Relaxed structures: BaMnO3

In BaMnO3, the spins of the Mn atoms were started parallel, alternating in sign from one plane of Mn to the next, or absent. The atoms, the lattice and the sizes of the moments relaxed in each state.

BaMnO3 (P63/mmc), spins ferromagnetic, relaxed in PBE (VASP):
{"group": "P6_3/mmc", "cell": {"a": 5.773, "c": 4.926}, "sites": [["Ba", "2d", "1/3", "2/3", 0.75], ["Mn", "2a", 0, 0, 0], ["O", "6h", 0.1477, 0.2953, 0.25]]}

BaMnO3 (P63/mmc), spins alternating (0001) planes, relaxed in PBE (VASP):
{"group": "P6_3/mmc", "cell": {"a": 5.783, "c": 4.83}, "sites": [["Ba", "2c", "1/3", "2/3", 0.25], ["Mn", "2a", 0, 0, 0], ["O", "6h", 0.1484, 0.2967, 0.75]]}

BaMnO3 (P63/mmc), no spin, relaxed in PBE (VASP):
{"group": "P6_3/mmc", "cell": {"a": 5.738, "c": 4.786}, "sites": [["Ba", "2d", "1/3", "2/3", 0.75], ["Mn", "2a", 0, 0, 0], ["O", "6h", 0.148, 0.2961, 0.25]]}
